Zr2RuHg (P4/mmm)

Zr2RuHg was modelled from Zr2RuZn (P4/mmm) by replacing Zn by Hg.

Method
We optimised the atoms and lattice with plane-wave r2SCAN in our DFT code, keeping the symmetry. For comparison we relaxed it with the hybrid HSE06 (our DFT code), PBEsol (our DFT code) and the machine-learned potential PET-MAD-S 1.6.

Computing times, on virtual CPUs of a shared AMD EPYC server
Method | k-points | One run
r2SCAN (our DFT code) | 12×12×6 | 40 s on 1 CPU
r2SCAN (VASP) | 12×12×6 | not given
PBEsol (our DFT code) | 12×12×6 | 23 s on 1 CPU
SCAN+rVV10 (VASP) | 12×12×6 | not given
revTPSS (VASP) | 12×12×6 | not given
HSE06 (our DFT code) | 10×10×5 | 40 s on 4 CPUs
PET-MAD-S 1.6 | n/a | under 1 s on 1 CPU
One run is the wall time to compute the 4-atom cell from scratch, at fixed geometry with those k-points, plus any analysis of its bands, orbitals and charges, which differs between methods.

HSE06 tends to make a metal's bands too wide and its moments too large, so a GGA is often nearer to measurement. The density of states is a broadened average over interpolated bands, and can be 20% or more from the value at the Fermi level itself.

Structure
The crystal is tetragonal (P4/mmm). Its primitive cell in extended XYZ format, in Å:
4
Lattice="3.2335 0 0 0 3.2335 0 0 0 7.4373" pbc="T T T"
Hg 1.617 1.617 3.719
Zr 0 0 1.642
Zr 0 0 5.796
Ru 1.617 1.617 0

Stability
At 0 K, r2SCAN finds no imaginary vibration at the zone centre.

Properties
Formation energy (eV/atom): r2SCAN gives −0.432, HSE06 gives −0.499, PBEsol gives −0.429, PET-MAD-S 1.6 gives −0.417
Volume per atom (Å³): r2SCAN gives 19.44, HSE06 gives 19.29, PBEsol gives 18.93, PET-MAD-S 1.6 gives 19.56
Bulk modulus (GPa): HSE06 gives 146, PBEsol gives 145, PET-MAD-S 1.6 gives 118
Density of states at E_F (states/eV per atom): r2SCAN gives 0.64, HSE06 gives 0.46, PBEsol gives 0.71
Shear modulus (GPa): HSE06 gives 52, PBEsol gives 44, PET-MAD-S 1.6 gives 21
Debye temperature from elasticity (K): HSE06 gives 277, PBEsol gives 256, PET-MAD-S 1.6 gives 181
Highest phonon at Γ (cm⁻¹): r2SCAN gives 219, HSE06 gives 228, PBEsol gives 221, PET-MAD-S 1.6 gives 220

It has no band gap in r2SCAN, and the states at the Fermi level are mainly Zr d. It has none in HSE06 either.